Crystal record: Pd3Pt3Ga2 (Fmmm)

This crystal was derived from Pt3Ga (P4/mbm) by replacing 50% of the Pt by Pd in an ordered pattern.

PBE: plane-wave DFT (VASP), gave the structure
MACE-MPA-0: machine-learned potential, relaxed for itself

Computing times, on virtual CPUs of a shared server
Method | k-points | One run
PBE (VASP) | 9×9×9 | 3.8 min on 2 CPUs
revTPSS (VASP) | 9×9×9 | 3.1 min on 8 CPUs
MACE-MPA-0 | n/a | under 1 s on 1 CPU
One run is the wall time to compute the 8-atom cell from scratch, at fixed geometry with those k-points, plus any analysis of its bands, orbitals and charges, which differs between methods.

A machine-learned potential finds that this structure, once disturbed, distorts and gains at least 18 meV per atom. The density of states is a broadened average over interpolated bands, and can be 20% or more from the value at the Fermi level itself. The orbitals' densities at the program's own Fermi level add up to more than the PBE density of states. Two such values in three are over 10% too low, and some by half.

Orthorhombic, Fmmm (No. 69), with a = 7.828 Å, b = 7.861 Å, c = 7.898 Å
Ga 8d (1/4, 0, 1/4)
Pt 8c (0, 1/4, 1/4), 4b (0, 0, 1/2)
Pd 8e (1/4, 1/4, 0), 4a (0, 0, 0)

At 0 K, MACE-MPA-0 finds it unstable, with imaginary vibration at the zone centre (down to 39i cm⁻¹).

Formation energy (eV/atom): PBE gives −0.439, MACE-MPA-0 gives −0.462
Volume per atom (Å³): PBE gives 15.19, MACE-MPA-0 gives 15.31
Bulk modulus (GPa): MACE-MPA-0 gives 169
Density of states within 0.4 eV of E_F (states/eV per atom): PBE gives 0.73

It has no band gap in PBE, and the states at the Fermi level are mainly Pd d and Pt d.